ScAl5WO12 (P1)

ScAl5WO12 was built from In6WO12 (R-3) by replacing 83.3% of the In by Al in an ordered pattern, then replacing In by Sc.

PBE: plane-wave DFT (VASP), gave the structure
SevenNet-l3i5: machine-learned potential, relaxed for itself

Computing times, on virtual CPUs of a shared server
Method | k-points | One run
PBE (VASP) | 4×4×4 | 4 min on 2 CPUs
SevenNet-l3i5 | n/a | 1.5 s on 1 CPU
One run is the wall time to compute the 19-atom cell from scratch, at fixed geometry with those k-points, plus any analysis of its bands, orbitals and charges, which differs between methods.

Spin-orbit coupling is left out of the properties listed below, though the crystal holds W.

The crystal is triclinic (P1). Its primitive cell in extended XYZ format, in Å:
19
Lattice="0.8891 -5.7104 -0.0097 1.0779 1.1332 5.811 -5.5949 -0.0204 0.0019" pbc="T T T"
O -3.719 -1.764 3.45
O -0.772 -2.425 4.695
O -2.21 -4.248 2.473
O -0.068 -2.985 2.289
O -2.66 -2.091 1.159
O -1.461 -0.348 3.274
O -0.838 -5.226 0.72
O -4.17 -3.965 0.466
O 1.176 -4.253 4.059
O -2.8 0.849 5.02
O 0.781 -0.73 5.724
O -4.811 -0.416 1.777
Al -2.9 -0.425 2.023
Al 0.06 -1.367 3.242
Al -1.214 -3.3 0.812
Al -0.748 -4.116 3.732
Al -3.76 -3.321 2.308
Sc -2.52 -1.244 5.019
W 1.062 1.129 5.797

Sc has 7 O at 2.04 to 2.45 Å; W has 6 O at 1.88 to 2.00 Å.

At 0 K, SevenNet-l3i5 finds no imaginary vibration at the zone centre.

Property | PBE | SevenNet-l3i5
Band gap (eV) | 2.96 | n/a
Formation energy (eV/atom) | −2.796 | n/a
Volume per atom (Å³) | 9.77 | 9.82
Bulk modulus (GPa) | n/a | 178
Harmonic-mean electron mass (m_e) | 3.200 | n/a

In PBE the gap is indirect; the valence edge is mainly O p; the conduction edge is mainly W d and O p.